Tetragonal Cs2FeCl4 from first principles

Cs2FeCl4 was modelled from Cs2CrCl4 (I4/mmm) by replacing Cr by Fe.

How was it computed?
The geometry is from PBEsol (GPAW, 550 eV cutoff) under symmetry constraints. Values from the machine-learned potential SevenNet-l3i5 follow a separate relaxation.

Computing times, on virtual CPUs of a shared server
Method | k-points | One run
PBEsol (GPAW) | 8×8×8 | 6.6 min on 8 CPUs
SevenNet-l3i5 | n/a | under 1 s on 1 CPU
One run is the wall time to compute the 7-atom cell from scratch, at fixed geometry with those k-points, plus any analysis of its bands, orbitals and charges, which differs between methods.

The density of states is a broadened average over interpolated bands, and can be 20% or more from the value at the Fermi level itself. PBEsol often misses the gap of magnetic compounds like this one. The spins were started parallel, and another order may lie lower.

Where are the atoms?
The crystal is tetragonal, I4/mmm (No. 139), with a = 4.960 Å, c = 16.647 Å. Its sites are Cl 4c (0, 1/2, 0), 4e (0, 0, 0.1469); Fe 2a (0, 0, 0); Cs 4e (0, 0, 0.3565).

What does the calculation predict?
Property | Method and value
Formation energy (eV/atom) | PBEsol gives −1.504, SevenNet-l3i5 gives −1.473
Spin moment per atom (μB) | PBEsol gives 0.57
Volume per atom (Å³) | PBEsol gives 29.25, SevenNet-l3i5 gives 31.97
Bulk modulus (GPa) | SevenNet-l3i5 gives 17
Density of states at E_F (states/eV per atom) | PBEsol gives 0.93

It has no band gap in PBEsol, and the states at the Fermi level are mainly Fe d.

What is known of its stability?
At 0 K, SevenNet-l3i5 finds it unstable, with imaginary vibration at the zone centre (down to 86i cm⁻¹).